Relaxed structures: BaZrO3

In BaZrO3, a fraction x of the Ba atoms was replaced by Sr. Every composition used one cell of 30 atoms with 6 of these sites, and the atoms and the lattice relaxed.

BaZrO3 (P63/mmc), relaxed in HSE06:
{"group": "P6_3/mmc", "cell": {"a": 5.999, "c": 14.775}, "sites": [["Ba", "2b", 0, 0, 0.25], ["Ba", "4f", "1/3", "2/3", 0.1101], ["O", "6h", 0.0285, 0.5143, 0.75], ["O", "12k", 0.1628, 0.3256, 0.5831], ["Zr", "2a", 0, 0, 0], ["Zr", "4f", "1/3", "2/3", 0.6508]]}

BaZrO3 (P63/mmc), relaxed in r2SCAN:
{"group": "P6_3/mmc", "cell": {"a": 6.013, "c": 14.81}, "sites": [["Ba", "2b", 0, 0, 0.25], ["Ba", "4f", "1/3", "2/3", 0.1093], ["O", "6h", 0.0272, 0.5136, 0.75], ["O", "12k", 0.1628, 0.3257, 0.583], ["Zr", "2a", 0, 0, 0], ["Zr", "4f", "1/3", "2/3", 0.6509]]}

BaZrO3 (P63/mmc), relaxed in r2SCAN+rVV10:
{"group": "P6_3/mmc", "cell": {"a": 5.993, "c": 14.769}, "sites": [["Ba", "2b", 0, 0, 0.25], ["Ba", "4f", "1/3", "2/3", 0.1087], ["O", "6h", 0.0259, 0.513, 0.75], ["O", "12k", 0.1628, 0.3257, 0.583], ["Zr", "2a", 0, 0, 0], ["Zr", "4f", "1/3", "2/3", 0.651]]}

Ba2SrZr3O9 (P63/mmc), unstable to distortion according to a learned potential, relaxed in PBEsol:
{"group": "P6_3/mmc", "cell": {"a": 5.945, "c": 14.69}, "sites": [["Ba", "4f", "1/3", "2/3", 0.1119], ["O", "6h", 0.0227, 0.5114, 0.75], ["O", "12k", 0.1612, 0.3223, 0.585], ["Sr", "2b", 0, 0, 0.25], ["Zr", "2a", 0, 0, 0], ["Zr", "4f", "1/3", "2/3", 0.6511]]}

Ba2SrZr3O9 (P63/mmc), unstable to distortion according to a learned potential, relaxed in r2SCAN:
{"group": "P6_3/mmc", "cell": {"a": 5.982, "c": 14.757}, "sites": [["Ba", "4f", "1/3", "2/3", 0.1105], ["O", "6h", 0.0249, 0.5124, 0.75], ["O", "12k", 0.1616, 0.3231, 0.5845], ["Sr", "2b", 0, 0, 0.25], ["Zr", "2a", 0, 0, 0], ["Zr", "4f", "1/3", "2/3", 0.6511]]}

BaSrZr2O6 (P-6m2), unstable to distortion according to a learned potential, relaxed in HSE06:
{"group": "P-6m2", "cell": {"a": 5.949, "c": 14.733}, "sites": [["Ba", "1b", 0, 0, 0.5], ["Ba", "2h", "1/3", "2/3", 0.1383], ["O", "3j", 0.5129, 0.0257, 0], ["O", "3k", 0.0197, 0.5099, 0.5], ["O", "6n", 0.1623, 0.3247, 0.3345], ["O", "6n", 0.3217, 0.1609, 0.1649], ["Sr", "1a", 0, 0, 0], ["Sr", "2i", "2/3", "1/3", 0.3748], ["Zr", "2g", 0, 0, 0.249], ["Zr", "2h", "1/3", "2/3", 0.3996], ["Zr", "2i", "2/3", "1/3", 0.0992]]}

BaSrZr2O6 (P-6m2), unstable to distortion according to a learned potential, relaxed in PBEsol:
{"group": "P-6m2", "cell": {"a": 5.927, "c": 14.703}, "sites": [["Ba", "1b", 0, 0, 0.5], ["Ba", "2h", "1/3", "2/3", 0.1379], ["O", "3j", 0.5111, 0.0223, 0], ["O", "3k", 0.0167, 0.5083, 0.5], ["O", "6n", 0.1618, 0.3235, 0.335], ["O", "6n", 0.3208, 0.1604, 0.1642], ["Sr", "1a", 0, 0, 0], ["Sr", "2i", "2/3", "1/3", 0.3753], ["Zr", "2g", 0, 0, 0.249], ["Zr", "2h", "1/3", "2/3", 0.3999], ["Zr", "2i", "2/3", "1/3", 0.0989]]}

BaSrZr2O6 (P-6m2), unstable to distortion according to a learned potential, relaxed in r2SCAN:
{"group": "P-6m2", "cell": {"a": 5.962, "c": 14.765}, "sites": [["Ba", "1b", 0, 0, 0.5], ["Ba", "2h", "1/3", "2/3", 0.1394], ["O", "3j", 0.5122, 0.0244, 0], ["O", "3k", 0.0183, 0.5092, 0.5], ["O", "6n", 0.1623, 0.3246, 0.3344], ["O", "6n", 0.3216, 0.1608, 0.1648], ["Sr", "1a", 0, 0, 0], ["Sr", "2i", "2/3", "1/3", 0.374], ["Zr", "2g", 0, 0, 0.249], ["Zr", "2h", "1/3", "2/3", 0.3998], ["Zr", "2i", "2/3", "1/3", 0.099]]}

BaSrZr2O6 (P-6m2), unstable to distortion according to a learned potential, relaxed in r2SCAN+rVV10:
{"group": "P-6m2", "cell": {"a": 5.943, "c": 14.725}, "sites": [["Ba", "1b", 0, 0, 0.5], ["Ba", "2h", "1/3", "2/3", 0.14], ["O", "3j", 0.5116, 0.0231, 0], ["O", "3k", 0.0173, 0.5086, 0.5], ["O", "6n", 0.1623, 0.3245, 0.3344], ["O", "6n", 0.3215, 0.1608, 0.1648], ["Sr", "1a", 0, 0, 0], ["Sr", "2i", "2/3", "1/3", 0.3731], ["Zr", "2g", 0, 0, 0.249], ["Zr", "2h", "1/3", "2/3", 0.4], ["Zr", "2i", "2/3", "1/3", 0.0989]]}

BaSr5Zr6O18 (P-6m2), unstable to distortion according to a learned potential, relaxed in PBEsol:
{"group": "P-6m2", "cell": {"a": 5.892, "c": 14.696}, "sites": [["Ba", "1a", 0, 0, 0], ["O", "3j", 0.5079, 0.0158, 0], ["O", "3k", 0.0149, 0.5075, 0.5], ["O", "6n", 0.1597, 0.3194, 0.3378], ["O", "6n", 0.3221, 0.1611, 0.165], ["Sr", "1b", 0, 0, 0.5], ["Sr", "2h", "1/3", "2/3", 0.1247], ["Sr", "2i", "2/3", "1/3", 0.3759], ["Zr", "2g", 0, 0, 0.2513], ["Zr", "2h", "1/3", "2/3", 0.4005], ["Zr", "2i", "2/3", "1/3", 0.1004]]}

BaSr5Zr6O18 (P-6m2), unstable to distortion according to a learned potential, relaxed in r2SCAN:
{"group": "P-6m2", "cell": {"a": 5.923, "c": 14.75}, "sites": [["Ba", "1a", 0, 0, 0], ["O", "3j", 0.5086, 0.0173, 0], ["O", "3k", 0.0164, 0.5082, 0.5], ["O", "6n", 0.1601, 0.3202, 0.3374], ["O", "6n", 0.3232, 0.1616, 0.1657], ["Sr", "1b", 0, 0, 0.5], ["Sr", "2h", "1/3", "2/3", 0.1261], ["Sr", "2i", "2/3", "1/3", 0.3747], ["Zr", "2g", 0, 0, 0.2514], ["Zr", "2h", "1/3", "2/3", 0.4004], ["Zr", "2i", "2/3", "1/3", 0.1007]]}

SrZrO3 (P63/mmc), unstable to distortion according to a learned potential, relaxed in HSE06:
{"group": "P6_3/mmc", "cell": {"a": 5.893, "c": 14.699}, "sites": [["O", "6h", 0.0172, 0.5086, 0.75], ["O", "12k", 0.1603, 0.3207, 0.5865], ["Sr", "2b", 0, 0, 0.25], ["Sr", "4f", "1/3", "2/3", 0.1255], ["Zr", "2a", 0, 0, 0], ["Zr", "4f", "1/3", "2/3", 0.6499]]}

SrZrO3 (P63/mmc), unstable to distortion according to a learned potential, relaxed in r2SCAN:
{"group": "P6_3/mmc", "cell": {"a": 5.904, "c": 14.727}, "sites": [["O", "6h", 0.0157, 0.5079, 0.75], ["O", "12k", 0.1602, 0.3204, 0.5866], ["Sr", "2b", 0, 0, 0.25], ["Sr", "4f", "1/3", "2/3", 0.1246], ["Zr", "2a", 0, 0, 0], ["Zr", "4f", "1/3", "2/3", 0.6501]]}

SrZrO3 (P63/mmc), unstable to distortion according to a learned potential, relaxed in r2SCAN+rVV10:
{"group": "P6_3/mmc", "cell": {"a": 5.886, "c": 14.69}, "sites": [["O", "6h", 0.0147, 0.5074, 0.75], ["O", "12k", 0.1601, 0.3202, 0.5867], ["Sr", "2b", 0, 0, 0.25], ["Sr", "4f", "1/3", "2/3", 0.1238], ["Zr", "2a", 0, 0, 0], ["Zr", "4f", "1/3", "2/3", 0.6503]]}
